Crystal record: MnNiMo2O8 (C2/m)

The starting structure is that of NiMoO4 (C2/m), with the Ni on one of its sites replaced by Mn.

Method
VASP relaxed the atoms and the lattice in PBE+U, with PBE PAW potentials (O, Mn_pv, Ni_pv, Mo_pv), a 520 eV cutoff, Gaussian smearing of 0.05 eV, U = 3.9 eV on Mn d, U = 6.2 eV on Ni d, U = 4.38 eV on Mo d and 4×4×3 k-points along the computed cell's own vectors. r2SCAN was run once at that geometry, with no U, from the same starting spins. The spins are collinear and spin–orbit coupling is left out, so no moment has an orbital part. An atom's moment is the part within a sphere round it, so the atoms' moments needn't add up to the cell's. In a test, such moments on V to Ni lay typically 0.2 to 0.4 μB from measured ordered moments. In a test, a search of spin orders like the one below ended with antiparallel spins for three in four known antiferromagnets, and with parallel ones for seven in eight ferromagnets.

Computing times, on virtual CPUs of a shared Intel Xeon server
Method | k-points | Work | Runs | Total CPU time
PBE+U (VASP) | 4×4×3 | 1 cell of 24 atoms, relaxed | 5 | 4.1 h
r2SCAN (VASP) | 4×4×3 | 1 cell of 24 atoms, fixed geometry | 1 | 98 min
A total includes any relaxation, mostly from another method's geometry, and further runs for band edges, spin states, other properties or references, whose cells and meshes can differ.

The PBE+U formation energy is against the pure elements, each relaxed by the same method but with no U on Mn, Ni or Mo. It includes the fitted corrections of Wang et al. (2021) that the Materials Project uses: −0.687 eV for each O, −1.668 eV for each Mn, −2.541 eV for each Ni and −3.202 eV for each Mo. In a test on known compounds, such values lay typically 0.05 eV per atom from measured enthalpies, and over 0.18 in one case of ten. It doesn't show whether the crystal is stable against other compounds.

Structure
The crystal is monoclinic (C2/m). Its 24-atom cell in JSON:
{"lattice_angstrom": [[4.9136, -4.5253, 0.0033], [4.9136, 4.5253, 0.0033], [-3.1848, 0.0, 7.1536]], "species": ["O", "O", "O", "O", "O", "O", "O", "O", "O", "O", "O", "O", "O", "O", "O", "O", "Mn", "Mn", "Ni", "Ni", "Mo", "Mo", "Mo", "Mo"], "fractional": [[0.6515, 0.3519, 0.7676], [0.6481, 0.3485, 0.2324], [0.3485, 0.6481, 0.2324], [0.3519, 0.6515, 0.7676], [0.0138, 0.6823, 0.9215], [0.3177, 0.9862, 0.0785], [0.9862, 0.3177, 0.0785], [0.6823, 0.0138, 0.9215], [0.9781, 0.6778, 0.4122], [0.3222, 0.0219, 0.5878], [0.0219, 0.3222, 0.5878], [0.6778, 0.9781, 0.4122], [0.6538, 0.6538, 0.5604], [0.3462, 0.3462, 0.4396], [0.6505, 0.6505, 0.0852], [0.3495, 0.3495, 0.9148], [0.3025, 0.6975, 0.5], [0.6975, 0.3025, 0.5], [0.6902, 0.6902, 0.8459], [0.3098, 0.3098, 0.1541], [0.7091, 0.7091, 0.3557], [0.2909, 0.2909, 0.6443], [0.2844, 0.7156, 0.0], [0.7156, 0.2844, 0.0]]}

Spin moments in μB, in the same order of atoms:
PBE+U: 0.03 0.03 0.03 0.03 0.02 0.02 0.02 0.02 0.00 0.00 0.00 0.00 0.03 0.03 0.02 0.02 4.57 4.57 1.80 1.80 0.17 0.17 0.12 0.12
r2SCAN: 0.06 0.06 0.06 0.06 0.05 0.05 0.05 0.05 0.02 0.02 0.02 0.02 0.06 0.06 0.04 0.04 4.45 4.45 1.70 1.70 0.17 0.17 0.10 0.10

Results
Net spin moment of the 24-atom cell: PBE+U gives 14.00 μB, r2SCAN gives 14.00 μB
Formation energy: PBE+U gives −1.956 eV/atom
Volume: PBE+U gives 13.26 Å³ per atom

In PBE+U the state given has parallel spins, and a gap at the computed k-points. Its spins started with sizes of 5 μB on Mn, 3 μB on Ni and 1 μB on Mo. The crystal was first relaxed from a start with parallel spins, and two other patterns of signs were then tried at that geometry. The first state is the one given. The nearest other had antiparallel spins that cancel, and lay within 1 meV per atom of Mn or Ni of it, above or below. So small a difference leaves the true order open. The relaxation kept the symmetry of the atoms and their starting spins. Any distortions of under 0.02 Å were then averaged out.